Relaxed structures from a DFT study of Pb on Al's site in Al2O3 (R-3c)

They can include metastable forms, forms that only their symmetry keeps from distorting, and reference structures, such as a clean host or a free molecule. Many lattices were held, and may come from another functional.

A supercell with the defect (31 Al, 48 O and 1 Pb atoms, charge +1), relaxed in r2SCAN:
80
Lattice="-4.7539 -8.2341 0 -9.5079 0 0 -4.7539 -2.7447 -8.6536" pbc="T T T"
Al -9.529 -8.156 -8.46
Al -7.188 -4.174 -8.46
Al -11.808 -4.137 -8.459
Al -14.262 -8.234 -8.415
O -13.387 -9.593 -7.562
O -8.471 -9.39 -7.611
O -11.151 -8.371 -7.56
O -15.876 -8.314 -7.561
O -13.524 -6.796 -7.562
O -8.77 -6.724 -7.586
O -10.947 -5.51 -7.586
O -6.19 -5.472 -7.561
O -13.403 -4.436 -7.609
O -8.806 -4.232 -7.586
O -11.182 -2.623 -7.561
O -6.649 -2.641 -7.611
Pb -4.755 -2.744 -6.904
Al -11.867 -6.864 -6.73
Al -7.137 -6.846 -6.73
Al -9.519 -2.759 -6.73
Al -9.508 -5.49 -6.251
Al -11.982 -9.566 -6.222
Al -16.555 -9.543 -6.222
Al -14.249 -5.594 -6.222
O -14.96 -9.715 -5.387
O -12.632 -8.1 -5.388
O -7.862 -8.115 -5.399
O -15.194 -6.891 -5.388
O -10.428 -6.862 -5.412
O -12.603 -5.606 -5.399
O -7.859 -5.602 -5.412
O -10.237 -4.007 -5.413
O -8.059 -2.752 -5.399
O -10.324 -9.686 -5.334
O -5.467 -4.1 -5.336
O -12.733 -2.686 -5.336
Al -9.51 -8.211 -4.553
Al -11.864 -4.128 -4.553
Al -7.15 -4.131 -4.553
Al -14.262 -8.235 -4.534
Al -11.886 -6.857 -4.079
Al -7.134 -6.865 -4.079
Al -9.503 -2.746 -4.079
Al -4.754 -2.744 -4.04
O -8.588 -4.124 -3.25
O -10.977 -8.223 -3.226
O -6.208 -8.234 -3.231
O -13.535 -6.974 -3.23
O -8.785 -6.968 -3.249
O -11.151 -5.374 -3.25
O -6.406 -5.393 -3.226
O -3.822 -4.112 -3.244
O -6.403 -2.868 -3.244
O -11.141 -2.85 -3.225
O -8.781 -1.258 -3.231
O -4.037 -1.252 -3.244
Al -9.508 -5.49 -2.411
Al -4.742 -5.488 -2.419
Al -7.136 -1.383 -2.418
Al -2.384 -1.363 -2.418
Al -14.262 -8.234 -1.917
Al -9.516 -8.23 -1.935
Al -11.878 -4.113 -1.935
Al -7.131 -4.125 -1.935
O -7.876 -8.352 -1.112
O -10.229 -6.749 -1.088
O -12.801 -5.472 -1.112
O -8.058 -5.485 -1.087
O -10.237 -4.238 -1.087
O -5.482 -4.225 -1.092
O -7.847 -2.647 -1.113
O -3.11 -2.637 -1.093
O -5.67 -1.375 -1.092
O -12.627 -8.343 -1.036
O -5.479 -6.767 -1.037
O -10.417 -1.362 -1.036
Al -7.177 -6.854 -0.272
Al -11.855 -6.827 -0.271
Al -9.491 -2.789 -0.27
Al -4.754 -2.745 -0.245

A supercell with the defect (63 Al, 96 O and 1 Pb atoms, charge +1), relaxed in r2SCAN:
160
Lattice="9.5079 -5.4894 -4.3268 0 10.9788 -4.3268 9.5079 5.4894 4.3268" pbc="T T T"
Pb 9.508 5.489 -6.899
Al 9.518 2.641 -6.226
Al 7.035 6.904 -6.227
Al 11.969 6.923 -6.227
O 8.573 1.343 -5.401
O 11.166 2.63 -5.404
O 6.202 5.483 -5.404
O 13.565 6.754 -5.401
O 6.384 8.371 -5.401
O 11.154 8.355 -5.404
O 8.793 4.136 -5.332
O 11.037 5.547 -5.332
O 8.693 6.785 -5.332
Al 9.517 0.011 -4.558
Al 4.759 8.22 -4.558
Al 14.247 8.236 -4.558
Al 7.108 4.101 -4.541
Al 11.909 4.105 -4.541
Al 9.505 8.261 -4.541
Al 9.483 -2.662 -4.136
Al 7.124 1.364 -4.079
Al 11.889 1.372 -4.087
Al 4.751 5.486 -4.087
Al 14.271 5.488 -4.079
Al 16.579 9.544 -4.135
Al 2.46 9.586 -4.135
Al 7.127 9.616 -4.079
Al 11.883 9.61 -4.087
Al 9.508 5.489 -4.024
O 10.546 -3.9 -3.286
O 10.236 -1.234 -3.253
O 12.807 0.005 -3.25
O 3.109 5.374 -3.25
O 3.321 8.22 -3.253
O 0.857 9.285 -3.286
O 14.966 9.482 -3.253
O 12.607 11.089 -3.25
O 17.12 11.083 -3.286
O 7.86 -2.875 -3.234
O 5.483 -1.257 -3.247
O 8.052 -0.003 -3.243
O 5.478 1.261 -3.247
O 10.235 1.273 -3.248
O 7.851 2.845 -3.231
O 12.614 2.855 -3.244
O 5.673 4.116 -3.244
O 10.438 4.119 -3.229
O 15.184 4.114 -3.247
O 7.856 5.369 -3.229
O 12.626 5.377 -3.231
O 5.492 6.968 -3.249
O 10.229 6.98 -3.23
O 14.992 6.974 -3.243
O 8.046 8.246 -3.231
O 12.796 8.227 -3.249
O 17.575 8.245 -3.234
O 5.479 9.496 -3.243
O 10.236 9.497 -3.244
O 3.088 11.098 -3.234
O 7.86 11.093 -3.247
Al 7.132 -1.361 -2.401
Al 11.885 -1.353 -2.409
Al 4.754 2.747 -2.408
Al 9.506 2.745 -2.397
Al 14.259 2.744 -2.408
Al 2.393 6.852 -2.409
Al 7.131 6.863 -2.397
Al 11.885 6.86 -2.397
Al 16.628 6.857 -2.401
Al 4.762 10.972 -2.401
Al 9.51 10.977 -2.408
Al 14.245 10.969 -2.409
Al 4.763 0.001 -1.933
Al 9.505 0.008 -1.919
Al 14.249 0.002 -1.937
Al 2.385 4.127 -1.937
Al 7.132 4.116 -1.91
Al 11.885 4.119 -1.91
Al 16.633 4.124 -1.933
Al 4.762 8.232 -1.919
Al 9.506 8.233 -1.91
Al 14.256 8.228 -1.919
Al 7.127 12.343 -1.933
Al 11.889 12.339 -1.937
O 3.844 -1.374 -1.088
O 8.584 -1.368 -1.081
O 13.336 -1.371 -1.083
O 6.404 -0.106 -1.083
O 11.154 -0.107 -1.087
O 15.892 -0.118 -1.112
O 4.04 1.485 -1.088
O 8.78 1.486 -1.079
O 13.529 1.487 -1.09
O 6.214 2.745 -1.078
O 10.962 2.747 -1.078
O 1.46 2.764 -1.112
O 15.709 2.757 -1.088
O 4.03 4.008 -1.09
O 8.78 4.007 -1.074
O 13.531 4.009 -1.078
O 18.284 4.016 -1.088
O 1.652 5.604 -1.083
O 6.406 5.601 -1.078
O 11.155 5.601 -1.074
O 15.905 5.599 -1.083
O 3.837 6.861 -1.087
O 8.587 6.861 -1.074
O 13.338 6.861 -1.079
O 6.404 8.121 -1.079
O 11.155 8.12 -1.078
O 15.908 8.119 -1.081
O 4.03 9.718 -1.081
O 8.778 9.714 -1.078
O 13.531 9.714 -1.087
O 6.214 10.975 -1.083
O 10.963 10.974 -1.09
O 8.773 12.227 -1.088
O 13.534 12.235 -1.083
O 6.395 13.826 -1.088
O 11.171 13.822 -1.112
O 1.636 -0.105 -1.04
O 18.288 1.469 -1.04
O 8.599 15.103 -1.04
Al 2.415 1.412 -0.274
Al 16.585 1.385 -0.274
Al 9.523 13.67 -0.274
Al 7.134 1.371 -0.243
Al 11.882 1.373 -0.248
Al 4.756 5.491 -0.248
Al 9.508 5.489 -0.24
Al 14.26 5.493 -0.243
Al 7.128 9.604 -0.243
Al 11.885 9.603 -0.248
Al 9.508 2.743 0.242
Al 4.78 2.756 0.235
Al 14.239 2.762 0.235
Al 7.129 6.862 0.242
Al 11.886 6.863 0.242
Al 9.504 10.95 0.235
O 5.677 1.369 1.08
O 10.425 1.368 1.076
O 15.134 1.401 1.088
O 7.861 2.639 1.091
O 12.605 2.634 1.07
O 3.154 2.661 1.088
O 5.486 4.235 1.07
O 10.23 4.23 1.091
O 8.056 5.493 1.091
O 12.799 5.489 1.09
O 10.237 6.745 1.091
O 5.48 6.755 1.076
O 7.863 8.34 1.09
O 12.618 8.344 1.076
O 10.432 9.599 1.07
O 7.854 10.867 1.08
O 10.235 12.406 1.088
Al 7.123 4.126 1.903
Al 11.881 4.106 1.903
Al 9.519 8.236 1.903
Al 9.508 5.489 2.396

A supercell with the defect (31 Al, 48 O and 1 Pb atoms, charge +1), relaxed in HSE06:
80
Lattice="-4.7509 -8.2288 0 -9.5018 0 0 -4.7509 -2.7429 -8.6486" pbc="T T T"
Al -9.523 -8.153 -8.454
Al -7.182 -4.171 -8.455
Al -11.802 -4.134 -8.454
Al -14.253 -8.229 -8.408
O -13.376 -9.588 -7.558
O -8.475 -9.396 -7.607
O -11.145 -8.364 -7.557
O -15.869 -8.31 -7.557
O -13.516 -6.788 -7.559
O -8.766 -6.72 -7.582
O -10.941 -5.505 -7.582
O -6.187 -5.469 -7.557
O -13.402 -4.42 -7.605
O -8.8 -4.229 -7.582
O -11.175 -2.621 -7.558
O -6.63 -2.639 -7.607
Pb -4.752 -2.742 -6.889
Al -11.861 -6.859 -6.728
Al -7.134 -6.842 -6.728
Al -9.512 -2.758 -6.728
Al -11.975 -9.559 -6.219
Al -16.544 -9.537 -6.219
Al -14.241 -5.591 -6.219
Al -9.502 -5.486 -6.247
O -14.95 -9.71 -5.385
O -12.625 -8.094 -5.386
O -7.858 -8.11 -5.397
O -15.186 -6.886 -5.385
O -10.423 -6.857 -5.41
O -12.596 -5.601 -5.397
O -7.854 -5.599 -5.41
O -10.231 -4.004 -5.411
O -8.053 -2.75 -5.397
O -10.314 -9.682 -5.337
O -5.464 -4.093 -5.338
O -12.73 -2.686 -5.338
Al -9.505 -8.206 -4.552
Al -11.857 -4.124 -4.552
Al -7.145 -4.129 -4.552
Al -14.253 -8.229 -4.533
Al -11.879 -6.852 -4.076
Al -7.131 -6.861 -4.076
Al -9.498 -2.744 -4.076
Al -4.752 -2.743 -4.033
O -10.97 -8.218 -3.225
O -6.205 -8.229 -3.23
O -13.527 -6.97 -3.229
O -8.78 -6.964 -3.248
O -11.145 -5.37 -3.249
O -6.403 -5.389 -3.225
O -8.583 -4.121 -3.249
O -3.82 -4.109 -3.243
O -6.4 -2.866 -3.242
O -11.135 -2.848 -3.224
O -8.776 -1.257 -3.23
O -4.034 -1.251 -3.242
Al -9.502 -5.486 -2.411
Al -4.741 -5.485 -2.418
Al -7.132 -1.381 -2.418
Al -2.382 -1.362 -2.418
Al -14.253 -8.229 -1.916
Al -9.51 -8.225 -1.933
Al -11.871 -4.11 -1.933
Al -7.127 -4.123 -1.933
O -7.871 -8.347 -1.111
O -10.223 -6.744 -1.087
O -12.794 -5.469 -1.111
O -8.053 -5.481 -1.086
O -10.231 -4.235 -1.086
O -5.479 -4.222 -1.092
O -7.842 -2.644 -1.111
O -3.108 -2.635 -1.092
O -5.668 -1.374 -1.092
O -12.619 -8.337 -1.038
O -5.477 -6.761 -1.039
O -10.412 -1.362 -1.038
Al -7.171 -6.851 -0.272
Al -11.85 -6.823 -0.272
Al -9.486 -2.785 -0.271
Al -4.752 -2.743 -0.246

A supercell with the defect (31 Al, 48 O and 1 Pb atoms, charge +1), relaxed in PBEsol:
80
Lattice="-4.7727 -8.2666 0 -9.5455 0 0 -4.7727 -2.7555 -8.6721" pbc="T T T"
Al -9.569 -8.189 -8.475
Al -11.855 -4.152 -8.475
Al -7.215 -4.192 -8.475
Al -14.319 -8.266 -8.431
O -13.438 -9.632 -7.58
O -8.503 -9.426 -7.622
O -11.198 -8.405 -7.577
O -15.941 -8.349 -7.578
O -13.579 -6.819 -7.58
O -8.807 -6.748 -7.603
O -10.99 -5.531 -7.603
O -6.213 -5.494 -7.578
O -13.456 -4.456 -7.62
O -8.842 -4.25 -7.602
O -11.228 -2.631 -7.578
O -6.679 -2.649 -7.623
Pb -4.775 -2.755 -6.922
Al -11.916 -6.891 -6.749
Al -7.166 -6.873 -6.748
Al -9.557 -2.77 -6.749
Al -9.546 -5.511 -6.263
Al -16.623 -9.582 -6.233
Al -12.029 -9.604 -6.233
Al -14.306 -5.614 -6.233
O -15.018 -9.756 -5.4
O -12.682 -8.129 -5.401
O -7.892 -8.144 -5.411
O -15.258 -6.918 -5.4
O -10.472 -6.889 -5.425
O -12.652 -5.63 -5.41
O -7.889 -5.626 -5.425
O -10.277 -4.021 -5.426
O -8.094 -2.763 -5.41
O -10.364 -9.728 -5.345
O -5.486 -4.115 -5.347
O -12.788 -2.695 -5.347
Al -9.547 -8.244 -4.567
Al -11.912 -4.144 -4.568
Al -7.179 -4.147 -4.567
Al -14.319 -8.267 -4.548
Al -11.934 -6.884 -4.086
Al -7.163 -6.892 -4.086
Al -9.542 -2.757 -4.085
Al -4.773 -2.755 -4.049
O -8.821 -6.997 -3.256
O -11.197 -5.394 -3.257
O -8.621 -4.14 -3.257
O -3.835 -4.128 -3.252
O -6.431 -2.881 -3.252
O -4.054 -1.255 -3.252
O -11.019 -8.256 -3.234
O -6.231 -8.266 -3.238
O -13.589 -7.004 -3.237
O -6.433 -5.412 -3.234
O -11.186 -2.863 -3.233
O -8.818 -1.261 -3.238
Al -9.546 -5.511 -2.42
Al -4.762 -5.51 -2.428
Al -7.164 -1.388 -2.428
Al -2.393 -1.369 -2.428
Al -14.319 -8.267 -1.918
Al -9.553 -8.263 -1.937
Al -11.926 -4.13 -1.937
Al -7.16 -4.14 -1.937
O -7.906 -8.388 -1.114
O -10.268 -6.774 -1.091
O -12.856 -5.495 -1.114
O -8.093 -5.505 -1.09
O -10.278 -4.257 -1.09
O -5.504 -4.243 -1.097
O -7.878 -2.654 -1.115
O -3.122 -2.647 -1.097
O -5.694 -1.38 -1.096
O -12.676 -8.377 -1.039
O -5.5 -6.792 -1.039
O -10.461 -1.367 -1.038
Al -11.902 -6.855 -0.275
Al -7.205 -6.88 -0.276
Al -9.53 -2.799 -0.274
Al -4.774 -2.756 -0.25
